Orthorhombic ZrTiTaGe2 from first principles

ZrTiTaGe2 was derived from Ti2TaGe2 (P4/mbm) by replacing 50% of the Ti by Zr in an ordered pattern.

How was it computed?
We optimised the atoms and lattice with plane-wave r2SCAN in our DFT code, keeping the symmetry. For comparison we relaxed it with the hybrid HSE06 (our DFT code).

Computing times, on virtual CPUs of a shared AMD EPYC server
Method | k-points | One run
r2SCAN (our DFT code) | 5×5×10 | 67 s on 1 CPU
r2SCAN (GPAW) | 5×5×10 | not given
MS2 (GPAW) | 5×5×10 | not given
HSE06 (our DFT code) | 5×5×10 | 65 s on 8 CPUs
One run is the wall time to compute the 10-atom cell from scratch, at fixed geometry with those k-points, plus any analysis of its bands, orbitals and charges, which differs between methods.

HSE06 tends to make a metal's bands too wide and its moments too large, so a GGA is often nearer to measurement. The density of states is a broadened average over interpolated bands, and can be 20% or more from the value at the Fermi level itself.

Where are the atoms?
The crystal is orthorhombic (Cmmm). Its primitive cell in JSON:
{"lattice_angstrom": [[6.8822, 0.0689, 0.0], [0.0689, 6.8822, 0.0], [0.0, 0.0, 3.643]], "species": ["Zr", "Zr", "Ti", "Ti", "Ge", "Ge", "Ge", "Ge", "Ta", "Ta"], "fractional": [[0.1734, 0.6734, 0.0], [0.8266, 0.3266, 0.0], [0.3308, 0.1692, 0.0], [0.6692, 0.8308, 0.0], [0.3747, 0.8747, 0.5], [0.6253, 0.1253, 0.5], [0.1379, 0.3621, 0.5], [0.8621, 0.6379, 0.5], [0.0, 0.0, 0.5], [0.5, 0.5, 0.5]]}

What does the calculation predict?
Property | Method and value
Formation energy (eV/atom) | r2SCAN gives −0.701, HSE06 gives −0.745
Volume per atom (Å³) | r2SCAN gives 17.25, HSE06 gives 17.11
Bulk modulus (GPa) | r2SCAN gives 158, HSE06 gives 164
Density of states within 0.4 eV of E_F (states/eV per atom) | r2SCAN gives 0.47, HSE06 gives 0.36

It has no band gap in r2SCAN, and the states at the Fermi level are mainly Ti d, Ta d and Zr d. It has none in HSE06 either.

What is known of its stability?
At 0 K, PBEsol in our DFT code finds no imaginary vibration at the zone centre. Its r2SCAN energy of mixing from Ti2TaGe2 and Zr2TaGe2 in the P4/mbm structure is +22 meV/atom.